Relaxed structures: In2SeS

Films of In2SeS with (100) faces were cut to different thicknesses. Each has the bulk's composition, and bare surfaces. Indices refer to the conventional cell of the ordered crystal (Pmn21). The in-plane lattice was held at the bulk's, and all atoms relaxed.

In2SeS (Pmn21), relaxed in PBE (VASP):
{"group": "Pmn2_1", "cell": {"a": 4.089, "b": 4.98, "c": 10.859}, "sites": [["In", "2a", 0, 0.6475, 0.878], ["In", "2a", 0, 0.8806, 0.1176], ["S", "2a", 0, 0.8087, 0.6556], ["Se", "2a", 0, 0.6993, 0.3488]]}

The (100) surface of In2SeS (Pmn21), 6.1 Å film, relaxed in PBE (VASP):
12
Lattice="4.9798 0 0 0 10.8598 0 0 0 17.0889" pbc="T T F"
Se 3.146 1.708 6.216
S 4.221 9.16 6.386
In 4.01 3.999 6.763
In 3.73 6.862 6.808
In 1.894 1.27 8.544
S 0.871 3.692 8.544
Se 1.548 7.098 8.544
In 0.513 9.642 8.544
In 4.01 3.999 10.326
In 3.73 6.862 10.281
S 4.221 9.16 10.703
Se 3.146 1.708 10.873

The (100) surface of In2SeS (Pmn21), 8.2 Å film, relaxed in PBE (VASP):
16
Lattice="4.9798 0 0 0 10.8598 0 0 0 19.1334" pbc="T T F"
Se 3.41 1.754 6.144
S 4.026 9.07 6.357
In 3.948 4.028 7.129
In 3.631 6.838 7.179
In 1.853 1.279 8.197
In 0.48 9.64 8.307
S 1.057 3.716 8.617
Se 1.401 7.114 8.703
Se 3.579 1.684 10.431
S 3.923 9.146 10.516
In 4.5 4.211 10.826
In 3.127 6.709 10.936
In 1.349 1.408 11.954
In 1.031 9.457 12.005
S 0.953 3.641 12.777
Se 1.57 7.184 12.989
